Relaxed structures: VAu5

Biaxial strain was applied to VAu5 in the (001) plane. Positive strain is tensile. The atoms and the rest of the lattice relaxed, so that the only stress is the imposed one.

VAu5 (P2/m), -0.75% biaxial strain in the (001) plane, spin-polarized, relaxed in r2SCAN:
{"group": "P2/m", "cell": {"a": 4.145, "b": 4.006, "c": 6.533, "beta": 108.42}, "sites": [["Au", "1e", 0.5, 0.5, 0], ["Au", "2m", 0.3377, 0, 0.6738], ["Au", "2n", 0.1616, 0.5, 0.3252], ["V", "1a", 0, 0, 0]]}

VAu5 (P2/m), +0.75% biaxial strain in the (001) plane, spin-polarized, relaxed in r2SCAN:
{"group": "P2/m", "cell": {"a": 4.208, "b": 4.066, "c": 6.413, "beta": 109.04}, "sites": [["Au", "1e", 0.5, 0.5, 0], ["Au", "2m", 0.3379, 0, 0.6737], ["Au", "2n", 0.1616, 0.5, 0.3259], ["V", "1a", 0, 0, 0]]}

VAu5 (P2/m), +0.75% biaxial strain in the (001) plane, spin-polarized, relaxed in PBEsol:
{"group": "P2/m", "cell": {"a": 4.167, "b": 4.013, "c": 6.341, "beta": 109.11}, "sites": [["Au", "1e", 0.5, 0.5, 0], ["Au", "2m", 0.3378, 0, 0.6734], ["Au", "2n", 0.1615, 0.5, 0.3249], ["V", "1a", 0, 0, 0]]}

VAu5 (P2/m), +1.5% biaxial strain in the (001) plane, spin-polarized, relaxed in r2SCAN:
{"group": "P2/m", "cell": {"a": 4.239, "b": 4.096, "c": 6.355, "beta": 109.38}, "sites": [["Au", "1e", 0.5, 0.5, 0], ["Au", "2m", 0.3379, 0, 0.6737], ["Au", "2n", 0.1616, 0.5, 0.3262], ["V", "1a", 0, 0, 0]]}

VAu5 (P2/m), +1.5% biaxial strain in the (001) plane, spin-polarized, relaxed in PBEsol:
{"group": "P2/m", "cell": {"a": 4.198, "b": 4.043, "c": 6.282, "beta": 109.52}, "sites": [["Au", "1e", 0.5, 0.5, 0], ["Au", "2m", 0.3377, 0, 0.6733], ["Au", "2n", 0.1617, 0.5, 0.3252], ["V", "1a", 0, 0, 0]]}

VAu5 (P2/m), +1.5% biaxial strain in the (001) plane, other dimensions held, spin-polarized, relaxed in r2SCAN:
{"group": "P2/m", "cell": {"a": 4.239, "b": 4.096, "c": 6.482, "beta": 108.98}, "sites": [["Au", "1e", 0.5, 0.5, 0], ["Au", "2m", 0.3384, 0, 0.6742], ["Au", "2n", 0.161, 0.5, 0.3254], ["V", "1a", 0, 0, 0]]}

VAu5 (P2/m), +1.5% biaxial strain in the (001) plane, other dimensions held, spin-polarized, relaxed in PBEsol:
{"group": "P2/m", "cell": {"a": 4.198, "b": 4.043, "c": 6.41, "beta": 109.0}, "sites": [["Au", "1e", 0.5, 0.5, 0], ["Au", "2m", 0.3382, 0, 0.6736], ["Au", "2n", 0.1611, 0.5, 0.3247], ["V", "1a", 0, 0, 0]]}
